Relaxed structures: Mg6S3Te2Se

Films of Mg6S3Te2Se with (10-10) faces were cut to different thicknesses. Each has the bulk's composition, and bare surfaces. Indices refer to the conventional cell of the ordered crystal (P31m). On the hexagonal axes of the simpler crystal in which Te and Se aren't told apart, (10-10) is of the type {11-20}. The in-plane lattice was held at the bulk's, and all atoms relaxed.

The (10-10) surface of Mg6S3Te2Se (P31m), 6.4 Å film, relaxed in PBE:
12
Lattice="7.3857 0 0 0 6.8957 0 0 0 17.2641" pbc="T T F"
Te 3.499 0.864 6.154
S 6.228 4.346 6.604
Mg 4.039 3.441 6.922
Mg 5.906 6.69 6.863
Se 7.374 0.943 8.632
Mg 0.036 3.632 8.632
S 2.497 4.358 8.632
Mg 2.448 6.893 8.632
Mg 4.039 3.441 10.342
Mg 5.906 6.69 10.402
S 6.228 4.346 10.66
Te 3.499 0.864 11.11

The (10-10) surface of Mg6S3Te2Se (P31m), 12.8 Å film, relaxed in PBE:
24
Lattice="7.3857 0 0 0 6.8957 0 0 0 23.6603" pbc="T T F"
Te 3.502 0.83 5.972
S 6.126 4.29 6.81
Mg 5.78 6.633 6.987
Mg 4.003 3.253 7.149
Mg 2.375 6.789 8.338
Se 0.013 0.909 8.584
Mg 0.033 3.556 8.721
S 2.439 4.328 8.725
Te 3.737 0.941 10.585
Mg 6.327 6.834 10.723
Mg 3.757 3.785 10.796
S 6.221 4.364 10.795
Mg 0.064 3.785 12.864
S 2.528 4.364 12.866
Mg 2.634 6.834 12.937
Te 0.044 0.941 13.076
Mg 3.726 3.556 14.94
S 6.132 4.328 14.935
Se 3.706 0.909 15.077
Mg 6.068 6.789 15.322
Mg 0.31 3.253 16.511
Mg 2.087 6.633 16.674
S 2.433 4.29 16.85
Te 7.195 0.83 17.688

The (10-10) surface of Mg6S3Te2Se (P31m), 19.2 Å film, relaxed in PBE:
36
Lattice="7.3857 0 0 0 6.8957 0 0 0 30.0565" pbc="T T F"
Te 3.447 0.796 5.97
S 6.064 4.238 6.87
Mg 5.733 6.587 6.939
Mg 3.951 3.184 7.225
Mg 2.341 6.737 8.34
Se 7.368 0.872 8.501
Mg 7.377 3.509 8.771
S 2.397 4.287 8.8
Te 3.715 0.914 10.568
Mg 6.292 6.78 10.616
Mg 3.737 3.753 10.871
S 6.201 4.328 10.858
Te 0.075 0.959 12.865
Mg 0.073 3.781 12.945
Mg 2.631 6.832 12.949
S 2.545 4.361 12.984
Se 3.762 0.945 15.028
Mg 3.777 3.57 15.028
S 6.175 4.359 15.028
Mg 6.108 6.822 15.028
Mg 0.073 3.781 17.111
S 2.545 4.361 17.073
Mg 2.631 6.832 17.107
Te 0.075 0.959 17.192
Mg 3.737 3.753 19.186
S 6.201 4.328 19.198
Mg 6.292 6.78 19.44
Te 3.715 0.914 19.489
Mg 7.377 3.509 21.285
S 2.397 4.287 21.256
Se 7.368 0.872 21.556
Mg 2.341 6.737 21.717
Mg 3.951 3.184 22.832
Mg 5.733 6.587 23.118
S 6.064 4.238 23.187
Te 3.447 0.796 24.086
